Relaxed structures: Ga3AlN2As2

One point defect at a time was put into Ga3AlN2As2: N vacancy (next to 2 Al and 2 Ga); As-on-N antisite (next to 1 Al and 3 Ga); Li interstitial. The perfect cell has 32 atoms. Its lattice was held, and the atoms relaxed.

Ga3AlN2As2 (Pm), relaxed in r2SCAN:
{"group": "Pm", "cell": {"a": 5.984, "b": 3.545, "c": 6.191, "beta": 90.06}, "sites": [["Al", "1a", 0.4499, 0, 0.334], ["As", "1a", 0.8615, 0, 0.3331], ["As", "1b", 0.8733, 0.5, 0.8365], ["Ga", "1a", 0.0485, 0, 0.6625], ["Ga", "1b", 0.0502, 0.5, 0.171], ["Ga", "1b", 0.4635, 0.5, 0.827], ["N", "1a", 0.376, 0, 0.6555], ["N", "1b", 0.377, 0.5, 0.1804]]}

Ga3AlN2As2 (Pm), relaxed in PBEsol:
{"group": "Pm", "cell": {"a": 6.008, "b": 3.537, "c": 6.151, "beta": 90.02}, "sites": [["Al", "1a", 0.4481, 0, 0.3339], ["As", "1a", 0.8604, 0, 0.3328], ["As", "1b", 0.8709, 0.5, 0.836], ["Ga", "1a", 0.0515, 0, 0.6632], ["Ga", "1b", 0.0529, 0.5, 0.1709], ["Ga", "1b", 0.4606, 0.5, 0.8283], ["N", "1a", 0.3771, 0, 0.6562], ["N", "1b", 0.3785, 0.5, 0.1787]]}

A neutral N vacancy (next to 2 Al and 2 Ga) in Ga3AlN2As2 (Pm), 32-atom cell, relaxed in r2SCAN:
31
Lattice="-5.981 0 -6.1875 5.9872 0 -6.1935 5.9841 -7.0908 -0.003" pbc="T T T"
N 2.195 -1.928 -11.274
As 5.204 -6.786 -10.563
Al 2.644 -3.616 -10.371
Ga 6.243 -7.075 -8.392
Ga 6.243 -3.561 -8.392
N 2.198 -3.528 -8.441
N -3.786 -0.018 -8.438
Ga 0.257 -3.604 -8.194
N 2.194 -0.158 -8.223
Ga 2.663 -5.318 -7.465
As 5.159 -5.318 -7.303
Ga 8.739 -5.318 -7.229
Ga 2.706 -1.808 -7.191
As 5.163 -1.816 -7.242
Ga -3.278 -1.737 -7.188
As -0.821 -1.729 -7.239
As -0.757 -5.318 -6.805
Ga 6.147 -5.318 -5.182
Ga 2.046 -5.318 -5.089
N 8.105 -5.318 -5.103
Ga 0.233 -1.786 -5.122
Ga 6.217 -1.76 -5.125
N 2.192 -1.618 -5.083
As -0.783 -3.85 -4.369
Al 8.625 -7.021 -4.184
As 5.07 -3.522 -4.045
Al 2.623 -3.192 -3.958
Al -3.361 -0.354 -3.955
As -0.914 -0.024 -4.042
Ga 6.238 -7.032 -2.007
N 2.191 -3.387 -2.033

A neutral N vacancy (next to 2 Al and 2 Ga) in Ga3AlN2As2 (Pm), 32-atom cell, relaxed in PBEsol:
31
Lattice="-6.0067 0 -6.1497 6.0088 0 -6.1516 6.0078 -7.0735 -0.001" pbc="T T T"
N 2.204 -1.923 -11.213
As 5.227 -6.75 -10.513
Al 2.653 -3.608 -10.304
N 2.21 -3.511 -8.376
N -3.798 -0.025 -8.375
Ga 6.285 -7.063 -8.342
Ga 6.285 -3.547 -8.342
N 2.21 -0.156 -8.161
Ga 0.269 -3.603 -8.139
Ga 2.658 -5.305 -7.407
As 5.158 -5.305 -7.27
Ga 8.775 -5.305 -7.196
As 5.169 -1.811 -7.196
As -0.839 -1.726 -7.195
Ga 2.702 -1.814 -7.134
Ga -3.305 -1.723 -7.133
As -0.754 -5.305 -6.726
Ga 6.193 -5.305 -5.163
N 8.146 -5.305 -5.07
Ga 0.239 -1.777 -5.08
Ga 6.247 -1.759 -5.081
N 2.203 -1.613 -5.063
Ga 1.986 -5.305 -5.039
As -0.782 -3.86 -4.362
Al 8.66 -7.002 -4.155
As 5.079 -3.526 -4.02
As -0.929 -0.011 -4.019
Al 2.625 -3.179 -3.932
Al -3.383 -0.358 -3.931
Ga 6.276 -7.007 -1.989
N 2.209 -3.381 -2.01

A neutral As-on-N antisite (next to 1 Al and 3 Ga) in Ga3AlN2As2 (Pm), 32-atom cell, relaxed in r2SCAN:
32
Lattice="-5.981 0 -6.1875 5.9872 0 -6.1935 5.9841 -7.0908 -0.003" pbc="T T T"
N 2.279 -1.77 -11.37
As -0.916 0 -10.424
Al 2.73 -3.51 -10.276
N 2.27 -3.589 -8.297
Ga 6.304 -3.582 -8.28
Ga 0.319 -3.509 -8.277
N -3.776 0 -8.334
Ga -0.063 0 -8.297
As 2.288 0 -8.252
Ga 2.727 -5.316 -7.29
Ga -3.258 -1.774 -7.287
As 5.135 -5.264 -7.18
As -0.849 -1.827 -7.177
As 5.283 -1.824 -7.19
Ga 8.858 -5.049 -7.044
Ga 2.874 -2.042 -7.041
N 2.276 -5.321 -5.18
Ga 6.311 -5.279 -5.168
Ga 0.327 -1.812 -5.165
Ga 0.315 -5.319 -5.117
Ga 6.299 -1.771 -5.12
N 8.259 -5.2 -5.043
N 2.275 -1.89 -5.04
Al -3.166 0 -4.478
As -0.727 0 -4.187
Al 2.727 -3.58 -4.086
As 5.184 -3.55 -4.115
As -0.801 -3.54 -4.112
Al 2.651 0 -4.121
N 2.267 -3.502 -2.106
Ga 0.226 0 -2.078
As 5.28 -5.266 -1

A neutral As-on-N antisite (next to 1 Al and 3 Ga) in Ga3AlN2As2 (Pm), 32-atom cell, relaxed in PBEsol:
32
Lattice="-6.0067 0 -6.1497 6.0088 0 -6.1516 6.0078 -7.0735 -0.001" pbc="T T T"
N 2.29 -1.777 -11.299
As -0.935 0 -10.378
Al 2.724 -3.498 -10.208
N -3.792 0 -8.274
Ga -0.051 0 -8.253
N 2.282 -3.582 -8.24
Ga 6.343 -3.58 -8.228
Ga 0.335 -3.494 -8.227
As 2.307 0 -8.197
Ga 2.722 -5.31 -7.24
Ga -3.286 -1.763 -7.239
As 5.142 -5.248 -7.13
As -0.866 -1.825 -7.129
As 5.291 -1.828 -7.142
Ga 8.884 -5.026 -6.988
Ga 2.876 -2.048 -6.987
Ga 0.332 -5.304 -5.08
N 2.289 -5.297 -5.149
Ga 6.352 -5.268 -5.133
Ga 0.344 -1.805 -5.132
Ga 6.34 -1.769 -5.081
N 8.297 -5.195 -5.001
N 2.289 -1.879 -5
Al -3.187 0 -4.465
As -0.742 0 -4.161
Al 2.723 -3.575 -4.057
As -0.816 -3.53 -4.091
As 5.192 -3.544 -4.092
Al 2.642 0 -4.098
N 2.281 -3.492 -2.089
Ga 0.236 0 -2.055
As 5.29 -5.245 -0.992

A neutral Li interstitial in Ga3AlN2As2 (Pm), 32-atom cell, relaxed in r2SCAN (doubtful: a reported test of magnetic order or of stability may not show what is said of it):
33
Lattice="-5.981 0 -6.1875 5.9872 0 -6.1935 5.9841 -7.0908 -0.003" pbc="T T T"
N 2.304 -1.98 -11.172
As 5.329 -6.996 -10.308
Al 2.707 -3.717 -10.224
Al 2.871 -0.653 -9.909
N 2.281 -3.676 -8.313
Ga 6.417 -3.56 -8.285
Ga 0.322 -3.689 -8.159
N 2.256 -0.584 -8.171
Ga 0.395 -0.168 -8.237
N 2.295 -7.059 -8.112
Ga -3.154 -1.752 -7.274
As 5.433 -5.383 -7.178
Ga 2.885 -5.235 -7.206
Ga 2.811 -2.092 -7.158
As -0.753 -1.859 -7.137
As 5.286 -1.88 -7.118
Li 8.669 -6.484 -6.452
N 2.228 -4.57 -5.498
Ga 0.466 -5.149 -5.146
Ga 0.333 -1.698 -5.076
N 2.292 -1.476 -5.07
Ga 6.31 -5.305 -5.019
Ga 6.355 -1.801 -5.044
N 8.187 -5.413 -4.673
Al 2.703 -3.156 -4.327
As -0.818 -3.511 -4.064
As 5.143 -3.529 -4.028
As -0.821 -0.005 -4.003
Al 8.718 -7.011 -3.856
Ga 3.152 -5.096 -2.617
N 2.292 -3.183 -2.387
Ga 6.29 -7.081 -1.919
As 5.049 -5.376 -0.882

A neutral Li interstitial in Ga3AlN2As2 (Pm), 32-atom cell, relaxed in PBEsol (doubtful: a reported test of magnetic order or of stability may not show what is said of it):
33
Lattice="-6.0067 0 -6.1497 6.0088 0 -6.1516 6.0078 -7.0735 -0.001" pbc="T T T"
N 2.31 -1.985 -11.162
As 5.332 -6.958 -10.263
Al 2.703 -3.714 -10.172
Al 2.895 -0.679 -9.878
N 2.283 -3.669 -8.26
Ga 6.458 -3.569 -8.236
Ga 0.399 -0.186 -8.208
Ga 0.324 -3.711 -8.084
N 2.272 -0.564 -8.139
N 2.301 -7.042 -8.029
Ga 2.899 -5.231 -7.156
Ga -3.186 -1.762 -7.174
As 5.439 -5.387 -7.15
Ga 2.81 -2.087 -7.109
As -0.766 -1.865 -7.099
As 5.287 -1.896 -7.087
Li 8.678 -6.484 -6.405
N 2.259 -4.557 -5.441
Ga 0.492 -5.11 -5.086
Ga 0.345 -1.663 -5.052
Ga 6.333 -5.271 -4.998
Ga 6.374 -1.786 -5.021
N 2.307 -1.453 -5.048
N 8.21 -5.405 -4.654
Al 2.717 -3.127 -4.281
As 5.183 -7.051 -3.963
As -0.837 -3.467 -4.043
As 5.161 -3.504 -3.987
Al 8.737 -6.994 -3.811
Ga 3.205 -5.116 -2.625
N 2.309 -3.179 -2.357
Ga 6.32 -7.061 -1.873
As 5.043 -5.376 -0.826
